Relaxed structures: WMo3S8

Biaxial strain was applied to WMo3S8 in the (010) plane. Positive strain is tensile. Indices refer to the conventional cell of the ordered crystal (Imm2). On the hexagonal axes of the simpler crystal in which Mo and W aren't told apart, (010) is of the type {0001}. The atoms and the rest of the lattice relaxed, so that the only stress is the imposed one.

WMo3S8 (Imm2), -0.5% biaxial strain in the (010) plane, relaxed in PBE+D3(BJ) (GPAW):
{"group": "Imm2", "cell": {"a": 3.134, "b": 24.197, "c": 5.429}, "sites": [["Mo", "2a", 0, 0, 0.6676], ["Mo", "4d", 0, 0.25, 0.3333], ["S", "4d", 0, 0.0651, 0.3335], ["S", "4d", 0, 0.1851, 0.6667], ["S", "4d", 0, 0.3149, 0.6666], ["S", "4d", 0, 0.4348, 0.3333], ["W", "2b", 0, 0.5, 0.6657]]}

WMo3S8 (Imm2), -1.5% biaxial strain in the (010) plane, other dimensions held, relaxed in PBE+D3(BJ) (GPAW):
{"group": "Imm2", "cell": {"a": 3.102, "b": 24.156, "c": 5.374}, "sites": [["Mo", "2a", 0, 0, 0.6675], ["Mo", "4d", 0, 0.25, 0.3333], ["S", "4d", 0, 0.0657, 0.3336], ["S", "4d", 0, 0.1846, 0.6667], ["S", "4d", 0, 0.3155, 0.6666], ["S", "4d", 0, 0.4343, 0.3331], ["W", "2b", 0, 0.5, 0.6658]]}
